Crystal record: MnAg9Au2 (P4/mmm)

MnAg9Au2 was modelled from MnPd9Au2 (P4/mmm) by replacing Pd by Ag.

Method
Structure relaxed by PBEsol in the program VASP. Relaxed separately: the machine-learned potential PET-OMat-S.

Computing times, on virtual CPUs of a shared Intel Xeon server
Method | k-points | One run
PBEsol (VASP) | 8×8×3 | not given
revTPSS (VASP) | 8×8×3 | not given
PET-OMat-S | n/a | under 1 s on 1 CPU
PBEsol+DMFT (w2dynamics) | 8×8×4 | 10 min on 8 CPUs
One run is the wall time to compute the 12-atom cell from scratch, at fixed geometry with those k-points, plus any analysis of its bands, orbitals and charges, which differs between methods. DMFT's k-points and times are for primitive cells, which can have fewer atoms, and one run covers its bands and all the iterations of its loop.

The formation energy's elemental references include antiferromagnetic fcc Mn. The anisotropy is the energy with the spins across an axis, as a mean over such directions, less that with them along it. Here that axis is the crystal's main axis of symmetry. It is the spin-orbit part alone, with no dipolar or shape energy, for a perfectly ordered crystal at 0 K, from the magnetic force theorem on a finer k-mesh than the one listed (in the first method, 16×16×5). In tests on 17 metals, PBEsol gave the measured sign for 16, but came within a factor of two for only 10. The spins were started parallel, and another order may lie lower.

Structure
{"space_group": "P4/mmm (No. 123)", "abc_angstrom": [4.042, 4.042, 12.133], "angles": [90, 90, 90], "sites": [["Mn", "1a", 0, 0, 0], ["Ag", "1c", 0.5, 0.5, 0], ["Ag", "2e", 0, 0.5, 0.5], ["Ag", "2h", 0.5, 0.5, 0.3319], ["Ag", "4i", 0, 0.5, 0.163], ["Au", "2g", 0, 0, 0.332]]}

Properties
Formation energy (eV/atom): PBEsol gives 0.036, PET-OMat-S gives 0.007
Spin moment per atom (μB): PBEsol gives 0.34
Volume per atom (Å³): PBEsol gives 16.52, PET-OMat-S gives 17.63
Magnetocrystalline anisotropy (positive for an easy axis), in meV/atom: PBEsol gives −0.043

It has no band gap in PBEsol, and the states at the Fermi level are mainly Ag d, Mn d and Ag p. Dynamical mean-field theory (PBEsol+DMFT in w2dynamics; U = 6 eV and J = 0.76 eV on Mn d) describes the paramagnet at 600 K. Such results depend on U and J. The paramagnet is a metal whose carriers scatter strongly off the large moments of Mn, so no mass enhancement is given. It has unscreened d moments of up to 3.9 μB.

Stability
At 0 K, PET-OMat-S finds no imaginary vibration in a supercell of 48 atoms. In PBEsol it is unstable against its elements.